Relaxed structures: PdCu3

In PdCu3, one Cu atom in 24 was replaced by Ge, As or In. All runs used one cell of 32 atoms, in which the atoms and the lattice relaxed.

Ge substituting for Cu in PdCu3 (Pm-3m), 1 in 24, relaxed in r2SCAN:
{"group": "P4/mmm", "cell": {"a": 7.303, "c": 7.477}, "sites": [["Cu", "1b", 0, 0, 0.5], ["Cu", "1c", 0.5, 0.5, 0], ["Cu", "1d", 0.5, 0.5, 0.5], ["Cu", "2e", 0, 0.5, 0.5], ["Cu", "2f", 0, 0.5, 0], ["Cu", "8s", 0, 0.2536, 0.2565], ["Cu", "8t", 0.2518, 0.5, 0.2483], ["Ge", "1a", 0, 0, 0], ["Pd", "4j", 0.2454, 0.2454, 0], ["Pd", "4k", 0.2523, 0.2523, 0.5]]}

Ge substituting for Cu in PdCu3 (Pm-3m), 1 in 24, relaxed in PBEsol:
{"group": "P4/mmm", "cell": {"a": 7.272, "c": 7.431}, "sites": [["Cu", "1b", 0, 0, 0.5], ["Cu", "1c", 0.5, 0.5, 0], ["Cu", "1d", 0.5, 0.5, 0.5], ["Cu", "2e", 0, 0.5, 0.5], ["Cu", "2f", 0, 0.5, 0], ["Cu", "8s", 0, 0.2535, 0.2564], ["Cu", "8t", 0.2517, 0.5, 0.2483], ["Ge", "1a", 0, 0, 0], ["Pd", "4j", 0.2454, 0.2454, 0], ["Pd", "4k", 0.2522, 0.2522, 0.5]]}

As substituting for Cu in PdCu3 (Pm-3m), 1 in 24, relaxed in r2SCAN:
{"group": "P4/mmm", "cell": {"a": 7.319, "c": 7.468}, "sites": [["As", "1a", 0, 0, 0], ["Cu", "1b", 0, 0, 0.5], ["Cu", "1c", 0.5, 0.5, 0], ["Cu", "1d", 0.5, 0.5, 0.5], ["Cu", "2e", 0, 0.5, 0.5], ["Cu", "2f", 0, 0.5, 0], ["Cu", "8s", 0, 0.2551, 0.2578], ["Cu", "8t", 0.2519, 0.5, 0.2484], ["Pd", "4j", 0.2463, 0.2463, 0], ["Pd", "4k", 0.2527, 0.2527, 0.5]]}

As substituting for Cu in PdCu3 (Pm-3m), 1 in 24, relaxed in PBEsol:
{"group": "P4/mmm", "cell": {"a": 7.285, "c": 7.422}, "sites": [["As", "1a", 0, 0, 0], ["Cu", "1b", 0, 0, 0.5], ["Cu", "1c", 0.5, 0.5, 0], ["Cu", "1d", 0.5, 0.5, 0.5], ["Cu", "2e", 0, 0.5, 0.5], ["Cu", "2f", 0, 0.5, 0], ["Cu", "8s", 0, 0.2548, 0.2577], ["Cu", "8t", 0.2518, 0.5, 0.2483], ["Pd", "4j", 0.2458, 0.2458, 0], ["Pd", "4k", 0.2527, 0.2527, 0.5]]}

In substituting for Cu in PdCu3 (Pm-3m), 1 in 24, relaxed in r2SCAN:
{"group": "P4/mmm", "cell": {"a": 7.389, "c": 7.41}, "sites": [["Cu", "1b", 0, 0, 0.5], ["Cu", "1c", 0.5, 0.5, 0], ["Cu", "1d", 0.5, 0.5, 0.5], ["Cu", "2e", 0, 0.5, 0.5], ["Cu", "2f", 0, 0.5, 0], ["Cu", "8s", 0, 0.2594, 0.2567], ["Cu", "8t", 0.2524, 0.5, 0.2515], ["In", "1a", 0, 0, 0], ["Pd", "4j", 0.2542, 0.2542, 0], ["Pd", "4k", 0.2515, 0.2515, 0.5]]}

In substituting for Cu in PdCu3 (Pm-3m), 1 in 24, relaxed in PBEsol:
{"group": "P4/mmm", "cell": {"a": 7.353, "c": 7.372}, "sites": [["Cu", "1b", 0, 0, 0.5], ["Cu", "1c", 0.5, 0.5, 0], ["Cu", "1d", 0.5, 0.5, 0.5], ["Cu", "2e", 0, 0.5, 0.5], ["Cu", "2f", 0, 0.5, 0], ["Cu", "8s", 0, 0.2591, 0.2565], ["Cu", "8t", 0.2523, 0.5, 0.2515], ["In", "1a", 0, 0, 0], ["Pd", "4j", 0.2543, 0.2543, 0], ["Pd", "4k", 0.2515, 0.2515, 0.5]]}
